Relaxed structures: RuCo2Ni

The amount of Au in RuCo2Ni was varied, by putting it in place of one Ru atom in cells of 32 and 16 atoms. In each cell the atoms and the lattice relaxed.

RuCo2Ni (P4/mmm), spin-polarized, relaxed in r2SCAN:
{"group": "P4/mmm", "cell": {"a": 3.568, "c": 3.681}, "sites": [["Co", "2e", 0, 0.5, 0.5], ["Ni", "1c", 0.5, 0.5, 0], ["Ru", "1a", 0, 0, 0]]}

RuCo2Ni (P4/mmm), spin-polarized, relaxed in HSE06:
{"group": "P4/mmm", "cell": {"a": 3.585, "c": 3.828}, "sites": [["Co", "2e", 0, 0.5, 0.5], ["Ni", "1c", 0.5, 0.5, 0], ["Ru", "1a", 0, 0, 0]]}

Au substituting for Ru in RuCo2Ni (P4/mmm), 12.5% Au, spin-polarized, relaxed in r2SCAN:
{"group": "I4/mmm", "cell": {"a": 7.142, "c": 14.856}, "sites": [["Au", "2a", 0, 0, 0], ["Co", "16n", 0, 0.2497, 0.3749], ["Co", "16n", 0, 0.2534, 0.1266], ["Ni", "8f", 0.25, 0.25, 0.25], ["Ni", "8h", 0.2476, 0.2476, 0.5], ["Ru", "2b", 0, 0, 0.5], ["Ru", "4c", 0, 0.5, 0], ["Ru", "4d", 0, 0.5, 0.25], ["Ru", "4e", 0, 0, 0.2507]]}

Au substituting for Ru in RuCo2Ni (P4/mmm), 12.5% Au, spin-polarized, relaxed in PBEsol:
{"group": "I4/mmm", "cell": {"a": 7.126, "c": 14.146}, "sites": [["Au", "2a", 0, 0, 0], ["Co", "16n", 0, 0.2489, 0.3749], ["Co", "16n", 0, 0.2569, 0.128], ["Ni", "8f", 0.25, 0.25, 0.25], ["Ni", "8h", 0.2463, 0.2463, 0.5], ["Ru", "2b", 0, 0, 0.5], ["Ru", "4c", 0, 0.5, 0], ["Ru", "4d", 0, 0.5, 0.25], ["Ru", "4e", 0, 0, 0.2488]]}

Au substituting for Ru in RuCo2Ni (P4/mmm), 25% Au, spin-polarized, relaxed in r2SCAN:
{"group": "I4/mmm", "cell": {"a": 7.139, "c": 7.502}, "sites": [["Au", "2a", 0, 0, 0], ["Co", "16n", 0, 0.2539, 0.2514], ["Ni", "8h", 0.2468, 0.2468, 0.5], ["Ru", "2b", 0, 0, 0.5], ["Ru", "4c", 0, 0.5, 0]]}

Au substituting for Ru in RuCo2Ni (P4/mmm), 25% Au, spin-polarized, relaxed in PBEsol:
{"group": "I4/mmm", "cell": {"a": 7.13, "c": 7.131}, "sites": [["Au", "2a", 0, 0, 0], ["Co", "16n", 0, 0.2558, 0.2551], ["Ni", "8h", 0.2465, 0.2465, 0.5], ["Ru", "2b", 0, 0, 0.5], ["Ru", "4c", 0, 0.5, 0]]}

Au substituting for Ru in RuCo2Ni (P4/mmm), 25% Au, spin-polarized, relaxed in HISS:
{"group": "I4/mmm", "cell": {"a": 7.374, "c": 7.674}, "sites": [["Au", "2a", 0, 0, 0], ["Co", "16n", 0, 0.2531, 0.2516], ["Ni", "8h", 0.2477, 0.2477, 0.5], ["Ru", "2b", 0, 0, 0.5], ["Ru", "4c", 0, 0.5, 0]]}

Au substituting for Ru in RuCo2Ni (P4/mmm), 25% Au, spin-polarized, relaxed in HSE06:
{"group": "I4/mmm", "cell": {"a": 7.338, "c": 7.569}, "sites": [["Au", "2a", 0, 0, 0], ["Co", "16n", 0, 0.2538, 0.2519], ["Ni", "8h", 0.2481, 0.2481, 0.5], ["Ru", "2b", 0, 0, 0.5], ["Ru", "4c", 0, 0.5, 0]]}
